Relaxed structures: ZrMoSe4

Sheets with different numbers of (100) layers were taken from layered ZrMoSe4, stacked as in the bulk. Indices refer to the conventional cell of the ordered crystal (Cm). Each sheet stands free in vacuum, and its atoms and in-plane lattice relaxed.

ZrMoSe4 (Cm), relaxed in r2SCAN+D3(BJ):
{"group": "Cm", "cell": {"a": 16.496, "b": 3.492, "c": 12.111, "beta": 128.87}, "sites": [["Mo", "2a", 0.0005, 0, 0.6546], ["Mo", "2a", 0.4979, 0, 0.4338], ["Se", "2a", 0.1233, 0, 0.4556], ["Se", "2a", 0.1298, 0.5, 0.6965], ["Se", "2a", 0.1316, 0.5, 0.1944], ["Se", "2a", 0.1339, 0, 0.9306], ["Se", "2a", 0.3688, 0, 0.967], ["Se", "2a", 0.3697, 0.5, 0.7067], ["Se", "2a", 0.3698, 0, 0.4772], ["Se", "2a", 0.3726, 0.5, 0.2413], ["Zr", "2a", 0.002, 0.5, 0.9032], ["Zr", "2a", 0.4981, 0.5, 0.1708]]}

ZrMoSe4 (Cm), relaxed in rVV10:
{"group": "Cm", "cell": {"a": 16.601, "b": 3.544, "c": 12.289, "beta": 129.27}, "sites": [["Mo", "2a", 0.0022, 0.5, 0.5674], ["Mo", "2a", 0.4997, 0.5, 0.3448], ["Se", "2a", 0.1297, 0, 0.7615], ["Se", "2a", 0.1323, 0.5, 0.0338], ["Se", "2a", 0.1324, 0.5, 0.5251], ["Se", "2a", 0.1328, 0, 0.2944], ["Se", "2a", 0.3638, 0.5, 0.0664], ["Se", "2a", 0.3667, 0, 0.8043], ["Se", "2a", 0.3684, 0, 0.3019], ["Se", "2a", 0.3744, 0.5, 0.543], ["Zr", "2a", 0.0016, 0, 0.8284], ["Zr", "2a", 0.498, 0, 0.0973]]}

A sheet of ZrMoSe4 (Cm), 1 layer, relaxed in r2SCAN+D3(BJ):
12
Lattice="3.4949 0 0 0 12.1219 0 0 0 16.4574" pbc="T T F"
Se 1.747 0.976 6.506
Se 1.747 7.119 6.534
Se 0 9.901 6.507
Se 0 4.253 6.594
Zr 0 2.073 8.204
Mo 1.747 5.282 8.204
Mo 0 7.928 8.204
Zr 1.747 10.931 8.204
Se 0 4.253 9.815
Se 1.747 0.976 9.903
Se 1.747 7.119 9.875
Se 0 9.901 9.902

A sheet of ZrMoSe4 (Cm), 1 layer, relaxed in rVV10:
12
Lattice="3.5366 0 0 0 12.2554 0 0 0 16.4574" pbc="T T F"
Se 1.768 0.986 6.479
Se 1.768 7.199 6.502
Se 0 10.022 6.473
Se 0 4.29 6.563
Zr 0 2.093 8.204
Mo 1.768 5.333 8.204
Mo 0 8.021 8.204
Zr 1.768 11.049 8.205
Se 0 4.289 9.845
Se 1.768 0.986 9.93
Se 1.768 7.199 9.907
Se 0 10.022 9.936

A sheet of ZrMoSe4 (Cm), 2 layers, relaxed in r2SCAN+D3(BJ):
24
Lattice="3.4928 0 0 0 12.1172 0 0 0 22.8803" pbc="T T F"
Se 1.746 0.95 6.479
Se 1.746 7.103 6.547
Se 0 9.869 6.5
Se 0 4.255 6.586
Zr 0 2.066 8.16
Mo 1.746 5.264 8.216
Mo 0 7.909 8.217
Zr 1.746 10.909 8.189
Se 0 4.21 9.804
Se 1.746 0.974 9.867
Se 1.746 7.097 9.888
Se 0 9.897 9.894
Se 0 1.966 12.946
Se 1.746 4.762 12.966
Se 0 7.919 12.963
Se 1.746 11.182 13.001
Mo 0 0.117 14.593
Mo 1.746 2.761 14.626
Zr 1.746 9.032 14.641
Zr 0 5.761 14.677
Se 1.746 11.218 16.223
Se 0 1.936 16.286
Se 1.746 4.709 16.36
Se 0 7.936 16.35

A sheet of ZrMoSe4 (Cm), 2 layers, relaxed in rVV10:
24
Lattice="3.5381 0 0 0 12.2668 0 0 0 22.8803" pbc="T T F"
Se 1.769 0.955 6.442
Se 0 4.298 6.548
Se 1.769 7.185 6.511
Se 0 9.994 6.455
Zr 0 2.089 8.141
Mo 1.769 5.318 8.213
Mo 0 8.009 8.211
Zr 1.769 11.036 8.175
Se 0 4.243 9.828
Se 1.769 0.983 9.879
Se 1.769 7.182 9.914
Se 0 10.031 9.917
Se 0 1.996 12.915
Se 1.769 4.843 12.95
Se 0 8.021 12.953
Se 1.769 11.309 12.973
Mo 0 0.117 14.592
Mo 1.769 2.804 14.631
Zr 0 5.834 14.7
Zr 1.769 9.149 14.654
Se 0 1.961 16.322
Se 1.769 11.356 16.258
Se 1.769 4.775 16.409
Se 0 8.038 16.391
